Relaxed structures: TaMoCo4

One point defect at a time was put into TaMoCo4: Mo-on-Co antisite (site 1 of 3); Ta-on-Co antisite (site 3 of 3); Co-on-Mo antisite. The perfect cell has 36 atoms. Its lattice was held, and the atoms relaxed.

TaMoCo4 (C2/m), spin-polarized, relaxed in r2SCAN:
{"group": "C2/m", "cell": {"a": 8.225, "b": 4.749, "c": 8.228, "beta": 109.46}, "sites": [["Co", "2a", 0, 0, 0], ["Co", "2d", 0, 0.5, 0.5], ["Co", "4i", 0.2499, 0, 0.2483], ["Co", "8j", 0.0007, 0.2507, 0.7516], ["Mo", "4i", 0.1858, 0.5, 0.0574], ["Ta", "4i", 0.1899, 0, 0.5696]]}

TaMoCo4 (started in C2/m), spin-polarized, relaxed in PBEsol (doubtful: it relaxed to a cell whose proportions differ from the given one's by over 8%):
{"group": "R-3m", "cell": {"a": 4.659, "c": 22.872}, "sites": [["Co", "3a", 0, 0, 0], ["Co", "3b", 0, 0, 0.5], ["Co", "18h", 0.003, 0.5015, 0.7503], ["Mo", "6c", 0, 0, 0.3196], ["Ta", "6c", 0, 0, 0.1932]]}

A neutral Mo-on-Co antisite (site 1 of 3) in TaMoCo4 (C2/m), 36-atom cell, spin-polarized, relaxed in r2SCAN:
36
Lattice="-7.1231 4.1125 0 7.1231 4.1125 0 -2.3744 -1.3708 -7.7575" pbc="T T T"
Mo -0.013 0.009 -7.326
Mo -2.37 4.129 -7.319
Mo 2.37 4.097 -7.313
Co -2.321 -0.048 -5.812
Mo -3.547 2.049 -5.835
Co -1.121 2.038 -5.808
Co -5.988 2.07 -5.835
Co 1.207 2.076 -5.843
Co 3.565 2.058 -5.834
Co 0 4.111 -5.829
Co -4.788 4.154 -5.843
Co -1.191 6.141 -5.833
Ta -7.096 4.096 -4.436
Ta 2.343 4.093 -4.402
Ta -2.376 4.152 -4.402
Co 2.373 1.373 -3.886
Co 0.003 5.481 -3.875
Co -2.331 1.341 -3.838
Ta -4.743 2.735 -3.3
Ta -0.014 2.728 -3.336
Ta 4.756 2.763 -3.326
Co -3.573 4.81 -1.954
Co -1.182 0.682 -1.911
Co -2.373 2.737 -1.921
Co 2.374 2.74 -1.929
Co -5.932 4.797 -1.939
Co -1.179 4.798 -1.921
Co 1.186 4.8 -1.932
Co 3.564 4.8 -1.917
Co -0.005 6.849 -1.933
Mo -0.003 2.744 -0.475
Mo -4.752 2.748 -0.433
Mo 4.739 2.738 -0.45
Co 0.004 0.006 -0.006
Co -2.432 4.144 -0.04
Co 2.356 4.113 -0.006

A neutral Mo-on-Co antisite (site 1 of 3) in TaMoCo4 (C2/m), 36-atom cell, spin-polarized, relaxed in PBEsol (doubtful: it relaxed to a cell whose proportions differ from the given one's by over 8%):
36
Lattice="-6.9882 4.0347 0 6.9882 4.0347 0 -2.3294 -1.3449 -7.6241" pbc="T T T"
Co 4.528 2.715 -7.606
Co -0.109 2.766 -7.623
Mo 2.321 3.984 -7.303
Mo -2.294 4.08 -7.302
Mo -0.05 0.029 -7.23
Mo -3.44 2.003 -5.869
Co 1.267 2.08 -5.872
Co -1.147 5.973 -5.851
Co -5.803 1.987 -5.68
Co -4.661 4.037 -5.677
Co -2.27 -0.073 -5.645
Co -1.05 1.974 -5.639
Co 0.038 3.994 -5.632
Co -3.428 6.022 -5.593
Ta -6.968 4.011 -4.381
Ta 2.267 3.979 -4.333
Ta -2.313 4.134 -4.336
Co -2.419 1.397 -3.797
Co 2.167 1.389 -3.808
Co -0.085 5.443 -3.81
Ta -0.045 2.66 -3.256
Ta -4.653 2.678 -3.199
Ta 4.67 2.748 -3.218
Co -3.443 4.704 -2.105
Co -1.107 0.678 -1.967
Co 1.205 4.701 -2.008
Co -2.328 2.684 -1.851
Co 3.526 4.671 -1.856
Co 0.012 6.722 -1.865
Co 2.365 2.675 -1.845
Co -5.771 4.655 -1.805
Co -1.128 4.668 -1.849
Mo 0.037 2.686 -0.486
Mo -2.333 6.683 -0.359
Mo -4.625 2.694 -0.343
Co -2.534 4.155 -0.047

A neutral Ta-on-Co antisite (site 3 of 3) in TaMoCo4 (C2/m), 36-atom cell, spin-polarized, relaxed in r2SCAN (doubtful: the result may have an error that comes from the set-up or the analysis):
{"group": "C2/m", "cell": {"a": 8.225, "b": 14.246, "c": 8.228, "beta": 109.46}, "sites": [["Co", "2d", 0, 0.5, 0.5], ["Co", "4g", 0, 0.3337, 0], ["Co", "4h", 0, 0.1703, 0.5], ["Co", "4i", 0.2444, 0.5, 0.741], ["Co", "8j", 0.0004, 0.2504, 0.7522], ["Co", "8j", 0.0007, 0.4166, 0.7513], ["Co", "8j", 0.0011, 0.0852, 0.259], ["Co", "8j", 0.2495, 0.3335, 0.2485], ["Mo", "4i", 0.179, 0.5, 0.0546], ["Mo", "8j", 0.1885, 0.1699, 0.0571], ["Ta", "2a", 0, 0, 0], ["Ta", "4i", 0.1897, 0, 0.5734], ["Ta", "8j", 0.1903, 0.3341, 0.5681]]}

A neutral Ta-on-Co antisite (site 3 of 3) in TaMoCo4 (C2/m), 36-atom cell, spin-polarized, relaxed in PBEsol (doubtful: it relaxed to a cell whose proportions differ from the given one's by over 8%):
{"group": "C2/m", "cell": {"a": 8.069, "b": 13.976, "c": 8.085, "beta": 109.43}, "sites": [["Co", "2d", 0, 0.5, 0.5], ["Co", "4g", 0, 0.3343, 0], ["Co", "4h", 0, 0.1742, 0.5], ["Co", "4i", 0.2455, 0.5, 0.7433], ["Co", "8j", 0.001, 0.2511, 0.7516], ["Co", "8j", 0.0018, 0.0844, 0.261], ["Co", "8j", 0.003, 0.4162, 0.2526], ["Co", "8j", 0.249, 0.3322, 0.2527], ["Mo", "4i", 0.167, 0.5, 0.0402], ["Mo", "8j", 0.1866, 0.1734, 0.0413], ["Ta", "2a", 0, 0, 0], ["Ta", "4i", 0.1921, 0, 0.5789], ["Ta", "8j", 0.1937, 0.334, 0.5789]]}

A neutral Co-on-Mo antisite in TaMoCo4 (C2/m), 36-atom cell, spin-polarized, relaxed in r2SCAN:
36
Lattice="-7.1231 4.1125 0 7.1231 4.1125 0 -2.3744 -1.3708 -7.7575" pbc="T T T"
Co 4.736 2.735 -7.753
Mo 0.011 0.006 -7.31
Mo -2.385 4.122 -7.311
Mo 2.377 4.099 -7.311
Co 1.193 2.048 -5.863
Co 3.555 2.052 -5.857
Co -4.753 4.121 -5.863
Co -2.376 0.004 -5.827
Co -5.935 2.054 -5.831
Co -3.555 2.064 -5.834
Co -1.189 2.058 -5.831
Co 0.01 4.115 -5.834
Co -1.185 6.165 -5.827
Ta -0.008 -0.005 -4.424
Ta -2.384 4.136 -4.424
Ta 2.39 4.092 -4.424
Co -2.375 1.373 -3.877
Co 2.374 1.371 -3.883
Co 0.001 5.482 -3.877
Ta -4.751 2.737 -3.348
Ta -0.005 2.742 -3.348
Ta 4.752 2.744 -3.278
Co -1.205 0.676 -1.911
Co 1.184 0.684 -1.934
Co -2.377 2.741 -1.926
Co 2.389 2.731 -1.914
Co -3.564 4.816 -1.914
Co -1.187 4.814 -1.916
Co 1.185 4.796 -1.926
Co 3.575 4.79 -1.916
Co -0.018 6.843 -1.911
Co 4.75 2.742 -0.467
Mo -4.749 2.745 -0.443
Mo 0.003 2.74 -0.443
Co -2.375 4.133 0
Co 2.392 4.102 0

A neutral Co-on-Mo antisite in TaMoCo4 (C2/m), 36-atom cell, spin-polarized, relaxed in PBEsol (doubtful: it relaxed to a cell whose proportions differ from the given one's by over 8%):
36
Lattice="-6.9882 4.0347 0 6.9882 4.0347 0 -2.3294 -1.3449 -7.6241" pbc="T T T"
Mo 0.094 0.055 -7.322
Mo 2.327 3.92 -7.323
Mo -2.43 4.09 -7.323
Co 3.486 2.013 -5.76
Co -2.331 -0.015 -5.707
Co -5.815 2.019 -5.717
Co -3.51 2.019 -5.709
Co -1.159 2.024 -5.717
Co 1.165 2.012 -5.724
Co -4.663 4.038 -5.724
Co -0.006 4.021 -5.709
Co -1.178 6.058 -5.707
Ta -0.025 -0.014 -4.423
Ta -2.313 4.033 -4.423
Ta 2.336 4.05 -4.423
Co -2.326 1.346 -3.807
Co 2.354 1.359 -3.826
Co 0.003 5.382 -3.807
Ta -4.659 2.701 -3.196
Ta 0.01 2.684 -3.196
Ta 4.653 2.686 -3.124
Co -1.145 0.67 -1.9
Co 1.16 0.67 -1.936
Co -2.332 2.694 -1.904
Co 2.321 2.705 -1.904
Co -3.485 4.692 -1.904
Co -1.178 4.692 -1.906
Co 1.167 4.703 -1.904
Co 3.474 4.703 -1.906
Co 0.008 6.742 -1.9
Co 4.655 2.687 -0.382
Mo -4.662 2.687 -0.283
Mo -0.004 2.688 -0.283
Co 0.028 0.016 -0.009
Co -2.33 4.039 -0.003
Co 2.333 4.032 -0.003
